Relaxed structures: Co3Fe

One point defect at a time was put into Co3Fe: Fe vacancy; Co vacancy; Fe-on-Co antisite. The perfect cell has 32 atoms. Its lattice was held, and the atoms relaxed.

A neutral Fe vacancy in Co3Fe (Pm-3m), 32-atom cell, spin-polarized, relaxed in PBEsol (VASP):
{"group": "Pm-3m", "cell": {"a": 6.966}, "sites": [["Co", "12i", 0, 0.2448, 0.2448], ["Co", "12j", 0.2494, 0.2494, 0.5], ["Fe", "1b", 0.5, 0.5, 0.5], ["Fe", "3c", 0, 0.5, 0.5], ["Fe", "3d", 0, 0, 0.5]]}

A neutral Co vacancy in Co3Fe (Pm-3m), 32-atom cell, spin-polarized, relaxed in PBEsol (VASP):
{"group": "P4/mmm", "cell": {"a": 6.966, "c": 6.966}, "sites": [["Co", "1b", 0, 0, 0.5], ["Co", "1c", 0.5, 0.5, 0], ["Co", "1d", 0.5, 0.5, 0.5], ["Co", "2e", 0, 0.5, 0.5], ["Co", "2f", 0, 0.5, 0], ["Co", "8s", 0, 0.247, 0.2492], ["Co", "8t", 0.2499, 0.5, 0.2484], ["Fe", "4j", 0.2458, 0.2458, 0], ["Fe", "4k", 0.2514, 0.2514, 0.5]]}

A neutral Fe-on-Co antisite in Co3Fe (Pm-3m), 32-atom cell, spin-polarized, relaxed in PBEsol (VASP):
{"group": "P4/mmm", "cell": {"a": 6.966, "c": 6.966}, "sites": [["Co", "1b", 0, 0, 0.5], ["Co", "1c", 0.5, 0.5, 0], ["Co", "1d", 0.5, 0.5, 0.5], ["Co", "2e", 0, 0.5, 0.5], ["Co", "2f", 0, 0.5, 0], ["Co", "8s", 0, 0.2517, 0.2502], ["Co", "8t", 0.2504, 0.5, 0.2511], ["Fe", "1a", 0, 0, 0], ["Fe", "4j", 0.2531, 0.2531, 0], ["Fe", "4k", 0.2498, 0.2498, 0.5]]}
